Relaxed structures: YSc2N3

In YSc2N3, one Sc atom in 8 was replaced by Zr or Hf. All runs used one cell of 24 atoms, in which the atoms and the lattice relaxed.

Zr substituting for Sc in YSc2N3 (P-3m1), 1 in 8, relaxed in r2SCAN (VASP):
{"group": "P3m1", "cell": {"a": 6.565, "c": 8.053}, "sites": [["N", "1a", 0, 0, 0.1799], ["N", "1b", "1/3", "2/3", 0.82], ["N", "1c", "2/3", "1/3", 0.4999], ["N", "3d", 0.1652, 0.3304, 0.5019], ["N", "3d", 0.3298, 0.1649, 0.8181], ["N", "3d", 0.5001, 0.0002, 0.1805], ["Sc", "1b", "1/3", "2/3", 0.3396], ["Sc", "3d", 0.0004, 0.5002, 0.6599], ["Sc", "3d", 0.3357, 0.1678, 0.3382], ["Y", "1c", "2/3", "1/3", 0], ["Y", "3d", 0.1672, 0.3343, 0.002], ["Zr", "1a", 0, 0, 0.6593]]}

Zr substituting for Sc in YSc2N3 (P-3m1), 1 in 8, relaxed in PBEsol (VASP):
{"group": "P3m1", "cell": {"a": 6.511, "c": 7.987}, "sites": [["N", "1a", 0, 0, 0.1803], ["N", "1b", "1/3", "2/3", 0.8196], ["N", "1c", "2/3", "1/3", 0.4999], ["N", "3d", 0.1654, 0.3309, 0.5015], ["N", "3d", 0.3303, 0.1651, 0.818], ["N", "3d", 0.5001, 0.0002, 0.1809], ["Sc", "1b", "1/3", "2/3", 0.3398], ["Sc", "3d", 0.0003, 0.5002, 0.6597], ["Sc", "3d", 0.3356, 0.1678, 0.3384], ["Y", "1c", "2/3", "1/3", 0.0001], ["Y", "3d", 0.1672, 0.3343, 0.002], ["Zr", "1a", 0, 0, 0.6592]]}

Hf substituting for Sc in YSc2N3 (P-3m1), 1 in 8, relaxed in r2SCAN (VASP):
{"group": "P3m1", "cell": {"a": 6.554, "c": 8.042}, "sites": [["Hf", "1a", 0, 0, 0.6595], ["N", "1a", 0, 0, 0.1799], ["N", "1b", "1/3", "2/3", 0.8197], ["N", "1c", "2/3", "1/3", 0.5], ["N", "3d", 0.1637, 0.3274, 0.5032], ["N", "3d", 0.3273, 0.1636, 0.8167], ["N", "3d", 0.5, 0, 0.1806], ["Sc", "1b", "1/3", "2/3", 0.3395], ["Sc", "3d", 0.0003, 0.5002, 0.6598], ["Sc", "3d", 0.3352, 0.1676, 0.3386], ["Y", "1c", "2/3", "1/3", 0.9995], ["Y", "3d", 0.1671, 0.3342, 0.0018]]}

Hf substituting for Sc in YSc2N3 (P-3m1), 1 in 8, relaxed in PBEsol (VASP):
{"group": "P3m1", "cell": {"a": 6.501, "c": 7.978}, "sites": [["Hf", "1a", 0, 0, 0.6594], ["N", "1a", 0, 0, 0.1804], ["N", "1b", "1/3", "2/3", 0.8194], ["N", "1c", "2/3", "1/3", 0.5], ["N", "3d", 0.1642, 0.3283, 0.5027], ["N", "3d", 0.3281, 0.164, 0.8167], ["N", "3d", 0.5, 0, 0.181], ["Sc", "1b", "1/3", "2/3", 0.3399], ["Sc", "3d", 0.0003, 0.5002, 0.6596], ["Sc", "3d", 0.3352, 0.1676, 0.3387], ["Y", "1c", "2/3", "1/3", 0.9995], ["Y", "3d", 0.1671, 0.3342, 0.0018]]}
